Relaxed structures: InGa3N4

The amount of O in InGa3N4 was varied, by putting it in place of one N atom (site 4 of 4) in cells of 32 and 8 atoms. In each cell the atoms and the lattice relaxed.

O substituting for N (site 4 of 4) in InGa3N4 (P3m1), 6.25% O, relaxed in PBE (VASP):
{"group": "P3m1", "cell": {"a": 6.629, "c": 10.895}, "sites": [["Ga", "1a", 0, 0, 0.2633], ["Ga", "1a", 0, 0, 0.7413], ["Ga", "1c", "2/3", "1/3", 0.5019], ["Ga", "3d", 0.0008, 0.5004, 0.74], ["Ga", "3d", 0.0106, 0.5053, 0.2643], ["Ga", "3d", 0.166, 0.332, 0.5027], ["In", "1c", "2/3", "1/3", 0.9953], ["In", "3d", 0.1664, 0.3329, 0.0011], ["N", "1a", 0, 0, 0.4441], ["N", "1a", 0, 0, 0.92], ["N", "1c", "2/3", "1/3", 0.6827], ["N", "3d", 0.0025, 0.5012, 0.919], ["N", "3d", 0.1662, 0.3324, 0.2045], ["N", "3d", 0.1664, 0.3328, 0.6829], ["N", "3d", 0.5, 0, 0.444], ["O", "1c", "2/3", "1/3", 0.2088]]}

O substituting for N (site 4 of 4) in InGa3N4 (P3m1), 25% O, relaxed in PBE (VASP):
8
Lattice="1.6658 -2.8852 0 -3.3315 0 0 0 0 -11.1179" pbc="T T T"
In 0 0 -11.045
N 0 -1.923 -10.137
Ga 0 -1.923 -8.195
N 0 0 -7.556
Ga 0 0 -5.605
N 0 -1.923 -4.955
Ga 0 -1.923 -3
O 0 0 -2.408
